Relaxed structures: CaHf3N4

One point defect at a time was put into CaHf3N4: Ca vacancy; N interstitial; Hf interstitial. The perfect cell has 48 atoms. Its lattice was held, and the atoms relaxed.

A neutral Ca vacancy in CaHf3N4 (P63/mmc), 48-atom cell, relaxed in r2SCAN:
{"group": "P-62m", "cell": {"a": 5.591, "c": 21.704}, "sites": [["Ca", "2c", "1/3", "2/3", 0], ["Ca", "3g", 0, 0.6657, 0.5], ["Hf", "2e", 0, 0, 0.3726], ["Hf", "4h", "1/3", "2/3", 0.3712], ["Hf", "6i", 0, 0.3307, 0.2513], ["Hf", "6i", 0, 0.6727, 0.127], ["N", "2e", 0, 0, 0.1898], ["N", "4h", "1/3", "2/3", 0.1912], ["N", "6i", 0, 0.3325, 0.4253], ["N", "6i", 0, 0.344, 0.0789], ["N", "6i", 0, 0.6677, 0.3107]]}

A neutral Ca vacancy in CaHf3N4 (P63/mmc), 48-atom cell, relaxed in PBEsol:
{"group": "P-62m", "cell": {"a": 5.559, "c": 21.57}, "sites": [["Ca", "2d", "1/3", "2/3", 0.5], ["Ca", "3f", 0, 0.6661, 0], ["Hf", "2e", 0, 0, 0.1275], ["Hf", "4h", "1/3", "2/3", 0.1285], ["Hf", "6i", 0, 0.3317, 0.2489], ["Hf", "6i", 0, 0.6724, 0.373], ["N", "2e", 0, 0, 0.3099], ["N", "4h", "1/3", "2/3", 0.309], ["N", "6i", 0, 0.3328, 0.0743], ["N", "6i", 0, 0.3434, 0.4218], ["N", "6i", 0, 0.6675, 0.1894]]}

A neutral N interstitial in CaHf3N4 (P63/mmc), 48-atom cell, relaxed in r2SCAN:
49
Lattice="4.842 -2.7955 0 0 -5.5911 0 0 0 -21.7042" pbc="T T T"
Hf 0.062 -5.579 -21.695
Hf 3.279 -5.559 -21.695
Hf 1.692 -2.761 -21.693
N 1.66 -6.5 -20.383
N 0.041 -3.714 -20.398
N 3.279 -3.715 -20.383
Hf 3.249 -7.453 -19.076
Hf 1.646 -4.658 -19.076
Hf 0.027 -1.853 -19.076
N 0.019 -5.59 -17.921
N 3.247 -5.591 -17.921
N 1.632 -2.796 -17.926
Ca 4.804 -6.556 -16.303
Ca 3.189 -3.763 -16.303
Ca 1.572 -0.964 -16.303
N 3.138 -5.659 -14.7
N 1.525 -2.858 -14.703
N 4.747 -2.856 -14.7
Hf 3.128 -1.932 -13.552
Hf 1.523 -4.726 -13.531
Hf 4.748 -4.721 -13.531
N 4.723 -6.602 -12.215
N 3.106 -3.801 -12.224
N 1.498 -1.017 -12.224
Hf 3.07 -5.683 -10.942
Hf 1.497 -2.874 -10.937
Hf 4.692 -2.902 -10.942
N 1.492 -4.787 -9.636
N 4.679 -4.717 -9.636
N 3.058 -1.972 -9.623
Hf 4.643 -6.648 -8.372
Hf 3.103 -3.78 -8.195
Hf 1.515 -1.03 -8.195
N 1.142 -3.079 -7.226
N 3.136 -5.551 -7.141
N 4.84 -2.911 -7.141
N 2.181 -2.479 -6.657
Ca 1.724 -4.614 -5.419
Ca 0.103 -1.807 -5.419
Ca 3.533 -7.289 -5.307
N 0.125 -5.557 -3.771
N 3.329 -5.516 -3.771
N 1.711 -2.75 -3.741
Hf 1.713 -6.482 -2.617
Hf 0.112 -3.673 -2.564
Hf 3.322 -3.678 -2.617
N 3.314 -7.416 -1.293
N 1.702 -4.635 -1.292
N 0.074 -1.816 -1.292

A neutral N interstitial in CaHf3N4 (P63/mmc), 48-atom cell, relaxed in PBEsol:
49
Lattice="4.8146 -2.7797 0 0 -5.5594 0 0 0 -21.5698" pbc="T T T"
Hf 0.062 -5.543 -21.56
Hf 3.264 -5.53 -21.56
Hf 1.677 -2.749 -21.557
N 1.65 -6.466 -20.261
N 0.042 -3.693 -20.27
N 3.259 -3.693 -20.261
Hf 3.233 -7.41 -18.954
Hf 1.634 -4.63 -18.954
Hf 0.026 -1.845 -18.954
N 0.018 -5.559 -17.8
N 3.228 -5.56 -17.8
N 1.623 -2.78 -17.805
Ca 4.777 -6.518 -16.202
Ca 3.171 -3.741 -16.202
Ca 1.564 -0.958 -16.202
N 3.121 -5.625 -14.619
N 1.517 -2.841 -14.622
N 4.723 -2.839 -14.619
Hf 1.513 -4.697 -13.451
Hf 4.722 -4.696 -13.451
Hf 3.113 -1.919 -13.47
N 4.698 -6.564 -12.143
N 3.089 -3.779 -12.147
N 1.491 -1.01 -12.147
Hf 3.06 -5.652 -10.874
Hf 1.484 -2.86 -10.868
Hf 4.669 -2.879 -10.874
N 1.484 -4.758 -9.575
N 4.655 -4.69 -9.575
N 3.042 -1.961 -9.57
Hf 4.613 -6.613 -8.314
Hf 3.086 -3.761 -8.157
Hf 1.505 -1.022 -8.157
N 1.138 -3.06 -7.167
N 3.122 -5.522 -7.084
N 4.812 -2.89 -7.084
N 2.167 -2.465 -6.606
Ca 1.713 -4.598 -5.388
Ca 0.093 -1.793 -5.388
Ca 3.514 -7.247 -5.272
N 0.123 -5.525 -3.753
N 3.31 -5.486 -3.753
N 1.7 -2.735 -3.732
Hf 1.702 -6.447 -2.599
Hf 0.111 -3.653 -2.558
Hf 3.301 -3.657 -2.599
N 3.294 -7.375 -1.281
N 1.689 -4.607 -1.281
N 0.074 -1.809 -1.281

A neutral Hf interstitial in CaHf3N4 (P63/mmc), 48-atom cell, relaxed in r2SCAN:
{"group": "Amm2", "cell": {"a": 21.704, "b": 9.684, "c": 5.591}, "sites": [["Ca", "2a", 0, 0, 0.6724], ["Ca", "2b", 0.5, 0, 0.6685], ["Ca", "4d", 0, 0.1666, 0.1722], ["Ca", "4e", 0.5, 0.2161, 0.478], ["Hf", "2b", 0.5, 0, 0.119], ["Hf", "4c", 0.128, 0, 0.0059], ["Hf", "4c", 0.2493, 0, 0.3396], ["Hf", "4c", 0.3642, 0, 0.6703], ["Hf", "8f", 0.1274, 0.1668, 0.5055], ["Hf", "8f", 0.2493, 0.168, 0.8382], ["Hf", "8f", 0.369, 0.1687, 0.1718], ["N", "4c", 0.0745, 0, 0.3393], ["N", "4c", 0.1881, 0, 0.6711], ["N", "4c", 0.3087, 0, 0.0107], ["N", "4c", 0.4266, 0, 0.3504], ["N", "8f", 0.0746, 0.1667, 0.8388], ["N", "8f", 0.1883, 0.1665, 0.1722], ["N", "8f", 0.3086, 0.1696, 0.5035], ["N", "8f", 0.4242, 0.1547, 0.8362]]}

A neutral Hf interstitial in CaHf3N4 (P63/mmc), 48-atom cell, relaxed in PBEsol:
{"group": "Amm2", "cell": {"a": 21.57, "b": 9.629, "c": 5.559}, "sites": [["Ca", "2a", 0, 0, 0.3275], ["Ca", "2b", 0.5, 0, 0.3345], ["Ca", "4d", 0, 0.1666, 0.8277], ["Ca", "4e", 0.5, 0.2152, 0.5233], ["Hf", "2b", 0.5, 0, 0.8856], ["Hf", "4c", 0.1277, 0, 0.9939], ["Hf", "4c", 0.249, 0, 0.6609], ["Hf", "4c", 0.3644, 0, 0.3296], ["Hf", "8f", 0.1273, 0.1668, 0.4942], ["Hf", "8f", 0.2491, 0.1678, 0.1612], ["Hf", "8f", 0.3691, 0.1685, 0.828], ["N", "4c", 0.074, 0, 0.6607], ["N", "4c", 0.1882, 0, 0.3285], ["N", "4c", 0.3087, 0, 0.9896], ["N", "4c", 0.4268, 0, 0.6498], ["N", "8f", 0.074, 0.1666, 0.161], ["N", "8f", 0.1884, 0.1665, 0.8276], ["N", "8f", 0.3083, 0.1693, 0.4961], ["N", "8f", 0.425, 0.1541, 0.163]]}
